Relaxed structures: MgPbSSe

In MgPbSSe, every Mg atom was replaced by Zn or Cd. Each began in the structure of MgPbSSe, and the atoms and the lattice relaxed within its symmetry.

MgPbSSe (P-6m2), relaxed in rVV10 (Quantum ESPRESSO):
{"group": "P-6m2", "cell": {"a": 3.978, "c": 14.014}, "sites": [["Mg", "2g", 0, 0, 0.3911], ["Pb", "2g", 0, 0, 0.1349], ["S", "1c", "1/3", "2/3", 0], ["S", "1d", "1/3", "2/3", 0.5], ["Se", "2i", "2/3", "1/3", 0.2827]]}

ZnPbSSe (P-6m2), unstable to distortion according to a learned potential, relaxed in r2SCAN+rVV10 (our DFT code):
{"group": "P-6m2", "cell": {"a": 3.89, "c": 13.537}, "sites": [["Pb", "2g", 0, 0, 0.1394], ["S", "1c", "1/3", "2/3", 0], ["S", "1d", "1/3", "2/3", 0.5], ["Se", "2i", "2/3", "1/3", 0.2923], ["Zn", "2g", 0, 0, 0.3962]]}

ZnPbSSe (P-6m2), unstable to distortion according to a learned potential, relaxed in rVV10 (Quantum ESPRESSO):
{"group": "P-6m2", "cell": {"a": 3.96, "c": 13.641}, "sites": [["Pb", "2g", 0, 0, 0.139], ["S", "1c", "1/3", "2/3", 0], ["S", "1d", "1/3", "2/3", 0.5], ["Se", "2i", "2/3", "1/3", 0.2916], ["Zn", "2g", 0, 0, 0.3961]]}

ZnPbSSe (P-6m2), unstable to distortion according to a learned potential, relaxed in LDA (our DFT code):
{"group": "P-6m2", "cell": {"a": 3.838, "c": 13.29}, "sites": [["Pb", "2g", 0, 0, 0.1399], ["S", "1c", "1/3", "2/3", 0], ["S", "1d", "1/3", "2/3", 0.5], ["Se", "2i", "2/3", "1/3", 0.2942], ["Zn", "2g", 0, 0, 0.3972]]}

CdPbSSe (P-6m2), relaxed in rVV10 (Quantum ESPRESSO):
{"group": "P-6m2", "cell": {"a": 4.094, "c": 14.083}, "sites": [["Cd", "2g", 0, 0, 0.3885], ["Pb", "2g", 0, 0, 0.1313], ["S", "1c", "1/3", "2/3", 0], ["S", "1d", "1/3", "2/3", 0.5], ["Se", "2i", "2/3", "1/3", 0.2732]]}

CdPbSSe (P-6m2), relaxed in LDA (our DFT code):
{"group": "P-6m2", "cell": {"a": 3.974, "c": 13.683}, "sites": [["Cd", "2g", 0, 0, 0.3897], ["Pb", "2g", 0, 0, 0.1321], ["S", "1c", "1/3", "2/3", 0], ["S", "1d", "1/3", "2/3", 0.5], ["Se", "2i", "2/3", "1/3", 0.2756]]}

CdPbSSe (P-6m2), held on the lattice of MgPbSSe, relaxed in r2SCAN+rVV10 (our DFT code):
{"group": "P-6m2", "cell": {"a": 3.928, "c": 13.912}, "sites": [["Cd", "2g", 0, 0, 0.3891], ["Pb", "2g", 0, 0, 0.1318], ["S", "1c", "1/3", "2/3", 0], ["S", "1d", "1/3", "2/3", 0.5], ["Se", "2i", "2/3", "1/3", 0.274]]}

CdPbSSe (P-6m2), held on the lattice of MgPbSSe, relaxed in rVV10 (Quantum ESPRESSO):
{"group": "P-6m2", "cell": {"a": 3.978, "c": 14.014}, "sites": [["Cd", "2g", 0, 0, 0.3887], ["Pb", "2g", 0, 0, 0.1314], ["S", "1c", "1/3", "2/3", 0], ["S", "1d", "1/3", "2/3", 0.5], ["Se", "2i", "2/3", "1/3", 0.2731]]}

CdPbSSe (P-6m2), held on the lattice of MgPbSSe, relaxed in LDA (our DFT code):
{"group": "P-6m2", "cell": {"a": 3.879, "c": 13.703}, "sites": [["Cd", "2g", 0, 0, 0.3898], ["Pb", "2g", 0, 0, 0.1321], ["S", "1c", "1/3", "2/3", 0], ["S", "1d", "1/3", "2/3", 0.5], ["Se", "2i", "2/3", "1/3", 0.2752]]}
